Crystal record: NaFeH4 (Cmmm)

NaFeH4 was derived from LiFeF4 (Cmmm) by replacing F by H, then replacing Li by Na.

Method
Structure relaxed by rev-vdW-DF2 in the program VASP. Also run on that structure: r2SCAN+rVV10 (VASP).

Computing times, on virtual CPUs of a shared server
Method | k-points | One run
rev-vdW-DF2 (VASP) | 8×8×14 | 4.2 min on 1 CPU
r2SCAN+rVV10 (VASP) | 8×8×14 | 5.2 min on 4 CPUs
One run is the wall time to compute the 6-atom cell from scratch, at fixed geometry with those k-points, plus any analysis of its bands, orbitals and charges, which differs between methods.

A machine-learned potential finds that this structure, once disturbed, distorts and gains at least 146 meV per atom. The density of states is a broadened average over interpolated bands, and can be 20% or more from the value at the Fermi level itself. Bulk NaFeH4 was computed with parallel spins. At its relaxed geometry under rev-vdW-DF2, the lower of two antiparallel starts ends within 15 meV per magnetic atom, so the true order is left open.

Properties
Method | Formation energy (eV/atom) | Spin moment per atom (μB) | Volume per atom (Å³) | Density of states at E_F (states/eV per atom)
rev-vdW-DF2 | 0.159 | 0.29 | 9.33 | 0.51
r2SCAN+rVV10 | n/a | 0.32 | n/a | 0.42

It has no band gap in rev-vdW-DF2, and the states at the Fermi level are mainly Fe d. Local-orbital LDA in the program SIESTA disagrees on the formation energy, giving −0.020 eV/atom.

Stability
In rev-vdW-DF2 it is unstable against its elements.

Structure
The crystal is orthorhombic (Cmmm). Its primitive cell in fractional coordinates:
a, b, c = 4.618, 4.618, 2.627 Å; α, β, γ = 90°, 90°, 91.44°
Na 0 0 0.5
H 0.7447 0.7447 0
H 0.6589 0.3411 0.5
H 0.2553 0.2553 0
H 0.3411 0.6589 0.5
Fe 0.5 0.5 0